Relaxed structures: YB2C2

One point defect at a time was put into YB2C2: B vacancy; Y vacancy; B interstitial. The perfect cell has 40 atoms. Its lattice was held, and the atoms relaxed.

A neutral Y vacancy in YB2C2 (P4/mbm), 40-atom cell, relaxed in r2SCAN (VASP):
{"group": "I4/m", "cell": {"a": 7.547, "c": 14.337}, "sites": [["B", "16i", 0.1121, 0.7485, 0.3739], ["B", "16i", 0.1136, 0.7532, 0.1237], ["C", "16i", 0.0866, 0.2528, 0.1278], ["C", "16i", 0.0898, 0.2495, 0.3754], ["Y", "2b", 0, 0, 0.5], ["Y", "4c", 0, 0.5, 0], ["Y", "4d", 0, 0.5, 0.25], ["Y", "4e", 0, 0, 0.2443]]}

A neutral Y vacancy in YB2C2 (P4/mbm), 40-atom cell, relaxed in PBEsol (VASP):
{"group": "I4/m", "cell": {"a": 7.54, "c": 14.019}, "sites": [["B", "16i", 0.1125, 0.7486, 0.3738], ["B", "16i", 0.114, 0.753, 0.1235], ["C", "16i", 0.0865, 0.2528, 0.1275], ["C", "16i", 0.0895, 0.2495, 0.3753], ["Y", "2b", 0, 0, 0.5], ["Y", "4c", 0, 0.5, 0], ["Y", "4d", 0, 0.5, 0.25], ["Y", "4e", 0, 0, 0.2439]]}

A neutral B interstitial in YB2C2 (P4/mbm), 40-atom cell, relaxed in r2SCAN (VASP):
{"group": "Imm2", "cell": {"a": 7.547, "b": 7.547, "c": 14.337}, "sites": [["B", "2b", 0, 0.5, 0.9608], ["B", "4c", 0.1358, 0, 0.3734], ["B", "4c", 0.1366, 0, 0.1251], ["B", "4c", 0.1367, 0, 0.6225], ["B", "4c", 0.1375, 0, 0.8692], ["B", "4d", 0, 0.3563, 0.8661], ["B", "4d", 0, 0.3632, 0.3764], ["B", "4d", 0, 0.3634, 0.6234], ["B", "4d", 0, 0.3645, 0.1331], ["C", "4c", 0.1583, 0.5, 0.8689], ["C", "4c", 0.1622, 0.5, 0.6239], ["C", "4c", 0.1622, 0.5, 0.377], ["C", "4c", 0.1626, 0.5, 0.1358], ["C", "4d", 0, 0.1575, 0.8653], ["C", "4d", 0, 0.162, 0.374], ["C", "4d", 0, 0.1623, 0.6208], ["C", "4d", 0, 0.1626, 0.1257], ["Y", "8e", 0.24, 0.256, 0.9994], ["Y", "8e", 0.2499, 0.251, 0.7492]]}

A neutral B interstitial in YB2C2 (P4/mbm), 40-atom cell, relaxed in PBEsol (VASP):
{"group": "Imm2", "cell": {"a": 7.54, "b": 7.54, "c": 14.019}, "sites": [["B", "2b", 0, 0.5, 0.9655], ["B", "4c", 0.1355, 0, 0.3737], ["B", "4c", 0.136, 0, 0.6223], ["B", "4c", 0.1363, 0, 0.1258], ["B", "4c", 0.1374, 0, 0.8695], ["B", "4d", 0, 0.3565, 0.8662], ["B", "4d", 0, 0.3635, 0.3757], ["B", "4d", 0, 0.3638, 0.6237], ["B", "4d", 0, 0.3644, 0.1297], ["C", "4c", 0.1585, 0.5, 0.8713], ["C", "4c", 0.1623, 0.5, 0.3761], ["C", "4c", 0.1625, 0.5, 0.624], ["C", "4c", 0.1631, 0.5, 0.133], ["C", "4d", 0, 0.1578, 0.8663], ["C", "4d", 0, 0.1621, 0.3741], ["C", "4d", 0, 0.1624, 0.1263], ["C", "4d", 0, 0.1625, 0.621], ["Y", "8e", 0.241, 0.2542, 0.9993], ["Y", "8e", 0.2498, 0.2498, 0.2489]]}
